Relaxed structures: AgAlS2

The Al and Ag atoms of AgAlS2 were arranged in different patterns on the sites that they share. All patterns used one cell of 16 atoms with 8 of these sites, and the atoms and the lattice relaxed.

AgAlS2 (Fdd2), relaxed in PBEsol (VASP):
{"group": "Fdd2", "cell": {"a": 7.958, "b": 7.959, "c": 10.444}, "sites": [["Ag", "8a", 0, 0, 0.25], ["Al", "8a", 0, 0, 0.75], ["S", "16b", 0.0187, 0.2314, 0.875]]}

AgAlS2 (P-4m2), relaxed in PBEsol (VASP):
{"group": "P-4m2", "cell": {"a": 3.735, "c": 5.926}, "sites": [["Ag", "1d", 0, 0, 0.5], ["Al", "1b", 0.5, 0.5, 0], ["S", "2g", 0, 0.5, 0.7805]]}

AgAlS2 (Ama2), relaxed in PBEsol (VASP):
{"group": "Ama2", "cell": {"a": 7.857, "b": 7.946, "c": 10.683}, "sites": [["Ag", "4a", 0, 0, 0.9971], ["Ag", "4b", 0.25, 0.2645, 0.251], ["Al", "4a", 0, 0, 0.4934], ["Al", "4b", 0.25, 0.2837, 0.7508], ["S", "4b", 0.25, 0, 0.1301], ["S", "4b", 0.25, 0.031, 0.6212], ["S", "8c", 0.0194, 0.2646, 0.8782]]}

AgAlS2 (Aem2), relaxed in PBEsol (VASP):
{"group": "Aem2", "cell": {"a": 7.919, "b": 7.794, "c": 10.805}, "sites": [["Ag", "4b", 0.5, 0, 0.497], ["Ag", "4c", 0.2479, 0.25, 0.2504], ["Al", "4a", 0, 0, 0.0103], ["Al", "4c", 0.249, 0.25, 0.7487], ["S", "4c", 0.0175, 0.25, 0.8876], ["S", "4c", 0.4795, 0.25, 0.8581], ["S", "8d", 0.2339, 0.0169, 0.624]]}
